Relaxed structures: In6P2As3Sb

In In6P2As3Sb, one As atom in 6 (site 1 of 2) was replaced by S or Ge. All runs used one cell of 24 atoms, in which the atoms and the lattice relaxed.

In6P2As3Sb (Pmm2), relaxed in vdW-DF3-opt2 (Quantum ESPRESSO):
{"group": "Pmm2", "cell": {"a": 4.331, "b": 13.053, "c": 6.129}, "sites": [["As", "1c", 0.5, 0, 0.9972], ["As", "2h", 0.5, 0.3241, 0.0005], ["In", "1a", 0, 0, 0.2494], ["In", "1d", 0.5, 0.5, 0.7843], ["In", "2g", 0, 0.3173, 0.2498], ["In", "2h", 0.5, 0.1629, 0.7354], ["P", "2g", 0, 0.1594, 0.5002], ["Sb", "1b", 0, 0.5, 0.4973]]}

In6P2As3Sb (Pmm2), relaxed in HSE06 (our DFT code):
{"group": "Pmm2", "cell": {"a": 4.32, "b": 12.988, "c": 6.091}, "sites": [["As", "1c", 0.5, 0, 0.9973], ["As", "2h", 0.5, 0.3244, 0.0008], ["In", "1a", 0, 0, 0.2509], ["In", "1d", 0.5, 0.5, 0.7816], ["In", "2g", 0, 0.3179, 0.2497], ["In", "2h", 0.5, 0.1632, 0.7354], ["P", "2g", 0, 0.1598, 0.4999], ["Sb", "1b", 0, 0.5, 0.4985]]}

S substituting for As (site 1 of 2) in In6P2As3Sb (Pmm2), 1 in 6, relaxed in r2SCAN (our DFT code):
{"group": "Amm2", "cell": {"a": 13.047, "b": 8.653, "c": 12.212}, "sites": [["As", "2a", 0, 0, 0.254], ["As", "4c", 0.3222, 0, 0.748], ["As", "4c", 0.3245, 0, 0.2495], ["In", "2b", 0.5, 0, 0.3594], ["In", "2b", 0.5, 0, 0.8549], ["In", "4c", 0.1639, 0, 0.8834], ["In", "4c", 0.1644, 0, 0.3824], ["In", "4d", 0, 0.2479, 0.1256], ["In", "8f", 0.3181, 0.2491, 0.1243], ["P", "8f", 0.1581, 0.2493, 0.5008], ["S", "2a", 0, 0, 0.7534], ["Sb", "4e", 0.5, 0.2479, 0]]}

S substituting for As (site 1 of 2) in In6P2As3Sb (Pmm2), 1 in 6, relaxed in PBEsol (our DFT code):
{"group": "Amm2", "cell": {"a": 12.989, "b": 8.614, "c": 12.143}, "sites": [["As", "2a", 0, 0, 0.2542], ["As", "4c", 0.3221, 0, 0.748], ["As", "4c", 0.3248, 0, 0.2497], ["In", "2b", 0.5, 0, 0.3599], ["In", "2b", 0.5, 0, 0.855], ["In", "4c", 0.1634, 0, 0.8835], ["In", "4c", 0.1646, 0, 0.3827], ["In", "4d", 0, 0.2479, 0.1254], ["In", "8f", 0.3178, 0.2488, 0.1243], ["P", "8f", 0.1582, 0.2493, 0.5006], ["S", "2a", 0, 0, 0.7525], ["Sb", "4e", 0.5, 0.2477, 0.0003]]}

S substituting for As (site 1 of 2) in In6P2As3Sb (Pmm2), 1 in 6, relaxed in vdW-DF3-opt2 (Quantum ESPRESSO):
{"group": "Amm2", "cell": {"a": 13.095, "b": 8.687, "c": 12.241}, "sites": [["As", "2a", 0, 0, 0.2542], ["As", "4c", 0.3223, 0, 0.7479], ["As", "4c", 0.3249, 0, 0.2495], ["In", "2b", 0.5, 0, 0.3602], ["In", "2b", 0.5, 0, 0.855], ["In", "4c", 0.1639, 0, 0.8834], ["In", "4c", 0.1648, 0, 0.3821], ["In", "4d", 0, 0.2475, 0.1255], ["In", "8f", 0.318, 0.2489, 0.1245], ["P", "8f", 0.1582, 0.2492, 0.5006], ["S", "2a", 0, 0, 0.7528], ["Sb", "4e", 0.5, 0.2474, 0.0002]]}

S substituting for As (site 1 of 2) in In6P2As3Sb (Pmm2), 1 in 6, relaxed in r2SCAN+D3(BJ) (our DFT code):
{"group": "Amm2", "cell": {"a": 12.987, "b": 8.609, "c": 12.148}, "sites": [["As", "2a", 0, 0, 0.2541], ["As", "4c", 0.322, 0, 0.748], ["As", "4c", 0.3245, 0, 0.2496], ["In", "2b", 0.5, 0, 0.3592], ["In", "2b", 0.5, 0, 0.8544], ["In", "4c", 0.1638, 0, 0.8835], ["In", "4c", 0.1644, 0, 0.3826], ["In", "4d", 0, 0.2481, 0.126], ["In", "8f", 0.318, 0.249, 0.1242], ["P", "8f", 0.158, 0.2494, 0.5007], ["S", "2a", 0, 0, 0.7534], ["Sb", "4e", 0.5, 0.2478, 0]]}

S substituting for As (site 1 of 2) in In6P2As3Sb (Pmm2), 1 in 6, relaxed in HSE06 (our DFT code):
{"group": "Amm2", "cell": {"a": 13.054, "b": 8.637, "c": 12.223}, "sites": [["As", "2a", 0, 0, 0.2546], ["As", "4c", 0.3229, 0, 0.7479], ["As", "4c", 0.3247, 0, 0.2499], ["In", "2b", 0.5, 0, 0.3587], ["In", "2b", 0.5, 0, 0.8565], ["In", "4c", 0.1643, 0, 0.8835], ["In", "4c", 0.1646, 0, 0.3821], ["In", "4d", 0, 0.2471, 0.125], ["In", "8f", 0.3184, 0.2484, 0.1241], ["P", "8f", 0.1585, 0.2489, 0.501], ["S", "2a", 0, 0, 0.7532], ["Sb", "4e", 0.5, 0.249, 0.9999]]}

Ge substituting for As (site 1 of 2) in In6P2As3Sb (Pmm2), 1 in 6, relaxed in r2SCAN (our DFT code):
{"group": "Amm2", "cell": {"a": 12.932, "b": 8.602, "c": 12.323}, "sites": [["As", "2a", 0, 0, 0.2492], ["As", "4c", 0.3236, 0, 0.2498], ["As", "4c", 0.3239, 0, 0.7507], ["Ge", "2a", 0, 0, 0.7505], ["In", "2b", 0.5, 0, 0.3571], ["In", "2b", 0.5, 0, 0.858], ["In", "4c", 0.159, 0, 0.8817], ["In", "4c", 0.1613, 0, 0.3829], ["In", "4d", 0, 0.245, 0.6252], ["In", "8f", 0.3167, 0.249, 0.6257], ["P", "8f", 0.1604, 0.2491, 0.9996], ["Sb", "4e", 0.5, 0.2499, 0.5016]]}

Ge substituting for As (site 1 of 2) in In6P2As3Sb (Pmm2), 1 in 6, relaxed in PBEsol (our DFT code):
{"group": "Amm2", "cell": {"a": 12.867, "b": 8.561, "c": 12.267}, "sites": [["As", "2a", 0, 0, 0.2489], ["As", "4c", 0.3234, 0, 0.2497], ["As", "4c", 0.3237, 0, 0.751], ["Ge", "2a", 0, 0, 0.7504], ["In", "2b", 0.5, 0, 0.3569], ["In", "2b", 0.5, 0, 0.8583], ["In", "4c", 0.159, 0, 0.882], ["In", "4c", 0.1612, 0, 0.383], ["In", "4d", 0, 0.2451, 0.6249], ["In", "8f", 0.3165, 0.2488, 0.6257], ["P", "8f", 0.1602, 0.2491, 0.9994], ["Sb", "4e", 0.5, 0.2496, 0.5019]]}

Ge substituting for As (site 1 of 2) in In6P2As3Sb (Pmm2), 1 in 6, relaxed in vdW-DF3-opt2 (Quantum ESPRESSO):
{"group": "Amm2", "cell": {"a": 12.954, "b": 8.644, "c": 12.396}, "sites": [["As", "2a", 0, 0, 0.2489], ["As", "4c", 0.3234, 0, 0.2494], ["As", "4c", 0.3235, 0, 0.7507], ["Ge", "2a", 0, 0, 0.7501], ["In", "2b", 0.5, 0, 0.3567], ["In", "2b", 0.5, 0, 0.8586], ["In", "4c", 0.159, 0, 0.8822], ["In", "4c", 0.1612, 0, 0.3827], ["In", "4d", 0, 0.2453, 0.6255], ["In", "8f", 0.3167, 0.249, 0.6261], ["P", "8f", 0.1603, 0.2492, 0.9994], ["Sb", "4e", 0.5, 0.2494, 0.5014]]}

Ge substituting for As (site 1 of 2) in In6P2As3Sb (Pmm2), 1 in 6, relaxed in r2SCAN+D3(BJ) (our DFT code):
{"group": "Amm2", "cell": {"a": 12.868, "b": 8.559, "c": 12.265}, "sites": [["As", "2a", 0, 0, 0.2491], ["As", "4c", 0.3235, 0, 0.2499], ["As", "4c", 0.3238, 0, 0.7508], ["Ge", "2a", 0, 0, 0.7503], ["In", "2b", 0.5, 0, 0.3571], ["In", "2b", 0.5, 0, 0.8578], ["In", "4c", 0.1589, 0, 0.8817], ["In", "4c", 0.1612, 0, 0.3829], ["In", "4d", 0, 0.2451, 0.6252], ["In", "8f", 0.3166, 0.2491, 0.6258], ["P", "8f", 0.1603, 0.2491, 0.9995], ["Sb", "4e", 0.5, 0.2499, 0.0018]]}

Ge substituting for As (site 1 of 2) in In6P2As3Sb (Pmm2), 1 in 6, relaxed in HSE06 (our DFT code):
{"group": "Amm2", "cell": {"a": 13.041, "b": 8.517, "c": 12.335}, "sites": [["As", "2a", 0, 0, 0.2512], ["As", "4c", 0.3239, 0, 0.2507], ["As", "4c", 0.3249, 0, 0.7519], ["Ge", "2a", 0, 0, 0.7538], ["In", "2b", 0.5, 0, 0.3556], ["In", "2b", 0.5, 0, 0.8548], ["In", "4c", 0.1602, 0, 0.8799], ["In", "4c", 0.162, 0, 0.3828], ["In", "4d", 0, 0.2449, 0.6226], ["In", "8f", 0.3166, 0.2487, 0.625], ["P", "8f", 0.1607, 0.249, 0.0006], ["Sb", "4e", 0.5, 0.2494, 0.0033]]}
